Relaxed structures: MnFe2Pt2Ni

In MnFe2Pt2Ni, every Ni atom was replaced by Co or Pd. Each began in the structure of MnFe2Pt2Ni, and the atoms and the lattice relaxed within its symmetry.

MnFe2Pt2Ni (P4/mmm), spin-polarized, not the ground state, relaxed in r2SCAN (VASP):
{"group": "P4/mmm", "cell": {"a": 2.749, "c": 10.671}, "sites": [["Fe", "2g", 0, 0, 0.1495], ["Mn", "1b", 0, 0, 0.5], ["Ni", "1c", 0.5, 0.5, 0], ["Pt", "2h", 0.5, 0.5, 0.319]]}

MnFe2Pt2Ni (P4/mmm), spin-polarized, not the ground state, relaxed in PBEsol (GPAW):
{"group": "P4/mmm", "cell": {"a": 2.687, "c": 10.765}, "sites": [["Fe", "2g", 0, 0, 0.1502], ["Mn", "1b", 0, 0, 0.5], ["Ni", "1c", 0.5, 0.5, 0], ["Pt", "2h", 0.5, 0.5, 0.3223]]}

MnFe2Pt2Ni (P4/mmm), spin-polarized, not the ground state, relaxed in AM05 (VASP):
{"group": "P4/mmm", "cell": {"a": 2.68, "c": 10.706}, "sites": [["Fe", "2g", 0, 0, 0.1502], ["Mn", "1b", 0, 0, 0.5], ["Ni", "1c", 0.5, 0.5, 0], ["Pt", "2h", 0.5, 0.5, 0.3216]]}

MnFe2Pt2Co (P4/mmm), spin-polarized, relaxed in PBEsol (GPAW):
{"group": "P4/mmm", "cell": {"a": 2.761, "c": 10.227}, "sites": [["Co", "1c", 0.5, 0.5, 0], ["Fe", "2g", 0, 0, 0.1426], ["Mn", "1b", 0, 0, 0.5], ["Pt", "2h", 0.5, 0.5, 0.3168]]}

MnFe2Pt2Co (P4/mmm), spin-polarized, relaxed in AM05 (VASP):
{"group": "P4/mmm", "cell": {"a": 2.749, "c": 10.193}, "sites": [["Co", "1c", 0.5, 0.5, 0], ["Fe", "2g", 0, 0, 0.1422], ["Mn", "1b", 0, 0, 0.5], ["Pt", "2h", 0.5, 0.5, 0.3162]]}

MnFe2Pt2Pd (P4/mmm), spin-polarized, relaxed in PBEsol (GPAW):
{"group": "P4/mmm", "cell": {"a": 2.725, "c": 11.066}, "sites": [["Fe", "2g", 0, 0, 0.1649], ["Mn", "1b", 0, 0, 0.5], ["Pd", "1c", 0.5, 0.5, 0], ["Pt", "2h", 0.5, 0.5, 0.3294]]}

MnFe2Pt2Pd (P4/mmm), spin-polarized, relaxed in AM05 (VASP):
{"group": "P4/mmm", "cell": {"a": 2.717, "c": 11.021}, "sites": [["Fe", "2g", 0, 0, 0.165], ["Mn", "1b", 0, 0, 0.5], ["Pd", "1c", 0.5, 0.5, 0], ["Pt", "2h", 0.5, 0.5, 0.3288]]}

MnFe2Pt2Pd (P4/mmm), held on the lattice of MnFe2Pt2Ni, spin-polarized, relaxed in r2SCAN (VASP):
{"group": "P4/mmm", "cell": {"a": 2.75, "c": 10.668}, "sites": [["Fe", "2g", 0, 0, 0.1642], ["Mn", "1b", 0, 0, 0.5], ["Pd", "1c", 0.5, 0.5, 0], ["Pt", "2h", 0.5, 0.5, 0.3278]]}

MnFe2Pt2Pd (P4/mmm), held on the lattice of MnFe2Pt2Ni, spin-polarized, relaxed in PBEsol (GPAW):
{"group": "P4/mmm", "cell": {"a": 2.687, "c": 10.763}, "sites": [["Fe", "2g", 0, 0, 0.1642], ["Mn", "1b", 0, 0, 0.5], ["Pd", "1c", 0.5, 0.5, 0], ["Pt", "2h", 0.5, 0.5, 0.3297]]}

MnFe2Pt2Pd (P4/mmm), held on the lattice of MnFe2Pt2Ni, spin-polarized, relaxed in AM05 (VASP):
{"group": "P4/mmm", "cell": {"a": 2.68, "c": 10.699}, "sites": [["Fe", "2g", 0, 0, 0.1643], ["Mn", "1b", 0, 0, 0.5], ["Pd", "1c", 0.5, 0.5, 0], ["Pt", "2h", 0.5, 0.5, 0.3293]]}
